Computed properties of Fe2CoPd (Amm2)

Fe2CoPd was derived from Fe2CoNi (Amm2; itself made from NiFe by substitution) by replacing Ni by Pd.

PBE: plane-wave DFT (our DFT code), gave the structure
MACE-MPA-0: machine-learned potential, relaxed for itself
LDA: plane-wave DFT (VASP), at the PBE geometry

Computing times, on virtual CPUs of a shared Intel Xeon (Granite Rapids) server
Method | k-points | One run
PBE (our DFT code) | 5×10×10 | 2 min on 16 CPUs
LDA (VASP) | 5×10×10 | not given
MACE-MPA-0 | n/a | under 1 s on 1 CPU
One run is the wall time to compute the 12-atom cell from scratch, at fixed geometry with those k-points, plus any analysis of its bands, orbitals and charges, which differs between methods.

The density of states is a broadened average over interpolated bands, and can be 20% or more from the value at the Fermi level itself. Bulk Fe2CoPd was computed with parallel spins. At its relaxed geometry under PBE, one antiparallel start ends about 45 meV per magnetic atom higher, and no other order was tried.

The crystal is orthorhombic (Amm2). Its primitive cell in extended XYZ format, in Å:
12
Lattice="6.9469 0 0 0 1.9259 5.7069 0 -1.9259 5.7069" pbc="T T T"
Fe 5.232 0 0.064
Fe 1.714 0 0.064
Fe 5.301 0 3.692
Fe 1.646 0 3.692
Fe 5.29 0 7.661
Fe 1.657 0 7.661
Co 0 0 9.522
Co 3.473 0 1.915
Co 0 0 1.876
Pd 3.473 0 9.499
Pd 3.473 0 5.739
Pd 0 0 5.684

Formation energy (eV/atom): PBE gives 0.023, MACE-MPA-0 gives 0.022
Spin moment per atom (μB): PBE gives 1.89, LDA gives 1.84
Volume per atom (Å³): PBE gives 12.73, MACE-MPA-0 gives 12.81
Bulk modulus (GPa): MACE-MPA-0 gives 156
Density of states within 0.4 eV of E_F (states/eV per atom): PBE gives 0.92, LDA gives 1.07

It has no band gap in PBE, and the states at the Fermi level are mainly Fe d and Co d. The force field EAM has no result, as it relaxes the parent to another structure.

At 0 K, MACE-MPA-0 finds no imaginary vibration in a supercell of 48 atoms. In PBE it is unstable against its elements.